Relaxed structures: CsK2Cr3Te6

In CsK2Cr3Te6, the spins of the Cr atoms were started parallel, alternating in sign from one plane of Cr to the next, or absent. Indices refer to the conventional cell of the ordered crystal (C2/m). On the hexagonal axes of the simpler crystal in which K and Cs aren't told apart, (001) is of the type {0001}. The atoms, the lattice and the sizes of the moments relaxed in each state.

CsK2Cr3Te6 (C2/m), spins ferromagnetic, relaxed in r2SCAN (VASP):
{"group": "C2/m", "cell": {"a": 7.234, "b": 12.528, "c": 8.549, "beta": 106.41}, "sites": [["Cr", "2c", 0, 0, 0.5], ["Cr", "4h", 0, 0.3342, 0.5], ["Cs", "2b", 0, 0.5, 0], ["K", "4g", 0, 0.1663, 0], ["Te", "4i", 0.2314, 0.5, 0.6746], ["Te", "8j", 0.2217, 0.17, 0.6747]]}

CsK2Cr3Te6 (C2/m), spins ferromagnetic, relaxed in PBEsol (GPAW):
{"group": "C2/m", "cell": {"a": 7.094, "b": 12.285, "c": 8.391, "beta": 106.41}, "sites": [["Cr", "2c", 0, 0, 0.5], ["Cr", "4h", 0, 0.3345, 0.5], ["Cs", "2b", 0, 0.5, 0], ["K", "4g", 0, 0.1665, 0], ["Te", "4i", 0.2304, 0.5, 0.673], ["Te", "8j", 0.2213, 0.1697, 0.6726]]}

CsK2Cr3Te6 (C2/m), spins alternating (001) planes, relaxed in r2SCAN (VASP):
{"group": "C2/m", "cell": {"a": 7.234, "b": 12.527, "c": 8.548, "beta": 106.41}, "sites": [["Cr", "2c", 0, 0, 0.5], ["Cr", "4h", 0, 0.3342, 0.5], ["Cs", "2b", 0, 0.5, 0], ["K", "4g", 0, 0.1663, 0], ["Te", "4i", 0.2314, 0.5, 0.6746], ["Te", "8j", 0.2217, 0.83, 0.6746]]}

CsK2Cr3Te6 (C2/m), spins alternating (001) planes, relaxed in PBEsol (GPAW):
{"group": "C2/m", "cell": {"a": 7.094, "b": 12.283, "c": 16.275, "beta": 98.35}, "sites": [["Cr", "2a", 0, 0, 0], ["Cr", "2d", 0, 0.5, 0.5], ["Cr", "4g", 0, 0.3345, 0], ["Cr", "4h", 0, 0.1655, 0.5], ["Cs", "4i", 0.25, 0, 0.75], ["K", "8j", 0.2499, 0.3335, 0.75], ["Te", "4i", 0.1438, 0, 0.4135], ["Te", "4i", 0.1438, 0.5, 0.9135], ["Te", "8j", 0.1349, 0.1697, 0.9137], ["Te", "8j", 0.1349, 0.3303, 0.4137]]}

CsK2Cr3Te6 (C2/m), spins alternating (100) planes, relaxed in r2SCAN (VASP):
{"group": "C2/m", "cell": {"a": 7.178, "b": 12.511, "c": 8.613, "beta": 106.46}, "sites": [["Cr", "2c", 0, 0, 0.5], ["Cr", "4h", 0, 0.3343, 0.5], ["Cs", "2b", 0, 0.5, 0], ["K", "4g", 0, 0.1664, 0], ["Te", "4i", 0.2318, 0.5, 0.6759], ["Te", "8j", 0.2217, 0.1701, 0.6757]]}

CsK2Cr3Te6 (C2/m), spins alternating (100) planes, relaxed in PBEsol (GPAW):
{"group": "C2/m", "cell": {"a": 7.016, "b": 12.263, "c": 8.472, "beta": 106.46}, "sites": [["Cr", "2c", 0, 0, 0.5], ["Cr", "4h", 0, 0.3348, 0.5], ["Cs", "2b", 0, 0.5, 0], ["K", "4g", 0, 0.1666, 0], ["Te", "4i", 0.2315, 0.5, 0.6751], ["Te", "8j", 0.2215, 0.1699, 0.674]]}

CsK2Cr3Te6 (C2/m), no spin, relaxed in r2SCAN (VASP):
{"group": "C2/m", "cell": {"a": 6.536, "b": 11.794, "c": 8.884, "beta": 106.41}, "sites": [["Cr", "2c", 0, 0, 0.5], ["Cr", "4h", 0, 0.3698, 0.5], ["Cs", "2b", 0, 0.5, 0], ["K", "4g", 0, 0.1758, 0], ["Te", "4i", 0.2439, 0, 0.3015], ["Te", "8j", 0.2187, 0.1787, 0.6611]]}

CsK2Cr3Te6 (C2/m), no spin, relaxed in PBEsol (GPAW):
{"group": "C2/m", "cell": {"a": 6.35, "b": 11.59, "c": 8.82, "beta": 106.6}, "sites": [["Cr", "2c", 0, 0, 0.5], ["Cr", "4h", 0, 0.3725, 0.5], ["Cs", "2b", 0, 0.5, 0], ["K", "4g", 0, 0.1773, 0], ["Te", "4i", 0.2372, 0, 0.2976], ["Te", "8j", 0.2178, 0.1806, 0.6592]]}
